Relaxed structures: Fe3Ga

In Fe3Ga, every Fe atom was replaced by Mn, Zr or Ru. Each began in the structure of Fe3Ga, and the atoms and the lattice relaxed within its symmetry.

Fe3Ga (Pm-3m), spin-polarized, relaxed in LDA (Quantum ESPRESSO):
{"group": "Pm-3m", "cell": {"a": 3.551}, "sites": [["Fe", "3c", 0, 0.5, 0.5], ["Ga", "1a", 0, 0, 0]]}

Fe3Ga (Pm-3m), spin-polarized, relaxed in revTPSS (VASP):
{"group": "Pm-3m", "cell": {"a": 3.605}, "sites": [["Fe", "3c", 0, 0.5, 0.5], ["Ga", "1a", 0, 0, 0]]}

Mn3Ga (Pm-3m), spin-polarized, relaxed in r2SCAN (VASP):
{"group": "Pm-3m", "cell": {"a": 3.838}, "sites": [["Ga", "1a", 0, 0, 0], ["Mn", "3c", 0, 0.5, 0.5]]}

Mn3Ga (Pm-3m), spin-polarized, relaxed in LDA (Quantum ESPRESSO):
{"group": "Pm-3m", "cell": {"a": 3.536}, "sites": [["Ga", "1a", 0, 0, 0], ["Mn", "3c", 0, 0.5, 0.5]]}

Mn3Ga (Pm-3m), spin-polarized, relaxed in revTPSS (VASP):
{"group": "Pm-3m", "cell": {"a": 3.603}, "sites": [["Ga", "1a", 0, 0, 0], ["Mn", "3c", 0, 0.5, 0.5]]}

Zr3Ga (Pm-3m), relaxed in r2SCAN (VASP):
{"group": "Pm-3m", "cell": {"a": 4.344}, "sites": [["Ga", "1a", 0, 0, 0], ["Zr", "3c", 0, 0.5, 0.5]]}

Zr3Ga (Pm-3m), relaxed in PBEsol (VASP):
{"group": "Pm-3m", "cell": {"a": 4.296}, "sites": [["Ga", "1a", 0, 0, 0], ["Zr", "3c", 0, 0.5, 0.5]]}

Zr3Ga (Pm-3m), relaxed in LDA (Quantum ESPRESSO):
{"group": "Pm-3m", "cell": {"a": 4.253}, "sites": [["Ga", "1a", 0, 0, 0], ["Zr", "3c", 0, 0.5, 0.5]]}

Zr3Ga (Pm-3m), relaxed in revTPSS (VASP):
{"group": "Pm-3m", "cell": {"a": 4.31}, "sites": [["Ga", "1a", 0, 0, 0], ["Zr", "3c", 0, 0.5, 0.5]]}

Ru3Ga (Pm-3m), unstable to distortion according to a learned potential, relaxed in PBEsol (VASP):
{"group": "Pm-3m", "cell": {"a": 3.787}, "sites": [["Ga", "1a", 0, 0, 0], ["Ru", "3c", 0, 0.5, 0.5]]}

Ru3Ga (Pm-3m), unstable to distortion according to a learned potential, relaxed in LDA (Quantum ESPRESSO):
{"group": "Pm-3m", "cell": {"a": 3.759}, "sites": [["Ga", "1a", 0, 0, 0], ["Ru", "3c", 0, 0.5, 0.5]]}

Ru3Ga (Pm-3m), unstable to distortion according to a learned potential, relaxed in revTPSS (VASP):
{"group": "Pm-3m", "cell": {"a": 3.796}, "sites": [["Ga", "1a", 0, 0, 0], ["Ru", "3c", 0, 0.5, 0.5]]}

Ru3Ga (Pm-3m), held on the lattice of Fe3Ga, relaxed in r2SCAN (VASP):
{"group": "Pm-3m", "cell": {"a": 3.64}, "sites": [["Ga", "1a", 0, 0, 0], ["Ru", "3c", 0, 0.5, 0.5]]}

Ru3Ga (Pm-3m), held on the lattice of Fe3Ga, relaxed in PBEsol (VASP):
{"group": "Pm-3m", "cell": {"a": 3.6}, "sites": [["Ga", "1a", 0, 0, 0], ["Ru", "3c", 0, 0.5, 0.5]]}

Ru3Ga (Pm-3m), held on the lattice of Fe3Ga, relaxed in LDA (Quantum ESPRESSO):
{"group": "Pm-3m", "cell": {"a": 3.552}, "sites": [["Ga", "1a", 0, 0, 0], ["Ru", "3c", 0, 0.5, 0.5]]}

Ru3Ga (Pm-3m), held on the lattice of Fe3Ga, relaxed in revTPSS (VASP):
{"group": "Pm-3m", "cell": {"a": 3.606}, "sites": [["Ga", "1a", 0, 0, 0], ["Ru", "3c", 0, 0.5, 0.5]]}
